Mg8SnSi3 (Pm-3m)

Mg8SnSi3 was derived from Mg2Si (Fm-3m) by replacing 25% of the Si by Sn in an ordered pattern.

How was it computed?
VASP relaxed the cell in PBEsol, with PBE PAW potentials (Mg, Si, Sn_d), a 450 eV cutoff, Gaussian smearing of 0.02 eV. A copy was also relaxed with the machine-learned potential PET-OMAD-S.

Computing times, on virtual CPUs of a shared server
Method | k-points | Work | Runs | Total CPU time
PBEsol (VASP) | 4×4×4 | 5 cells of 12 atoms, relaxed, with phonons, elastic constants and thermal expansion | 117 | 16 h
r2SCAN (VASP) | 4×4×4 | 5 cells of 12 atoms, fixed geometry | 15 | 25 min
PET-OMAD-S | n/a | 5 cells of 12 atoms, relaxed, with phonons, elastic constants and thermal expansion | 107 | 0.9 min
This crystal was computed as one of a series. A total includes any relaxation, mostly from another method's geometry, and further runs for band edges, spin states, other properties or references, whose cells and meshes can differ.

The thermal expansion is from quasi-harmonic theory to first order, for the perfect crystal. Against 85 measured crystals, PBEsol's mean coefficient was typically 8% off in insulators and 12% in metals, mostly too low, and one time in ten a quarter off or more. The phonons were computed in supercells, with k-meshes of their own. The learned potential's expansion is only a rough guide: typically 10% off PBEsol's, and at times a third or more.

Where are the atoms?
The crystal is cubic (Pm-3m). Its primitive cell in POSCAR format:
Mg8SnSi3
1.0
0 -6.4288 0
0 0 6.4288
-6.4288 0 0
Mg Sn Si
8 1 3
Direct
0.7446 0.2554 0.7446
0.7446 0.7446 0.2554
0.2554 0.2554 0.2554
0.2554 0.7446 0.7446
0.2554 0.7446 0.2554
0.2554 0.2554 0.7446
0.7446 0.7446 0.7446
0.7446 0.2554 0.2554
0 0 0
0 0.5 0.5
0.5 0 0.5
0.5 0.5 0

What does the calculation predict?
Property | Method and value
Formation energy (eV/atom) | PBEsol gives −0.159
Volume per atom (Å³) | PBEsol gives 22.14, PET-OMAD-S gives 22.13
Mean linear thermal expansion coefficient at 300 K (10⁻⁶/K) | PBEsol gives 14.5, PET-OMAD-S gives 15.8

It has no band gap in PBEsol.

What is known of its stability?
At 0 K, PBEsol finds no imaginary vibration at the zone centre. Its PBEsol energy of mixing from Mg2Si and Mg2Sn in the Fm-3m structure is +14 meV/atom.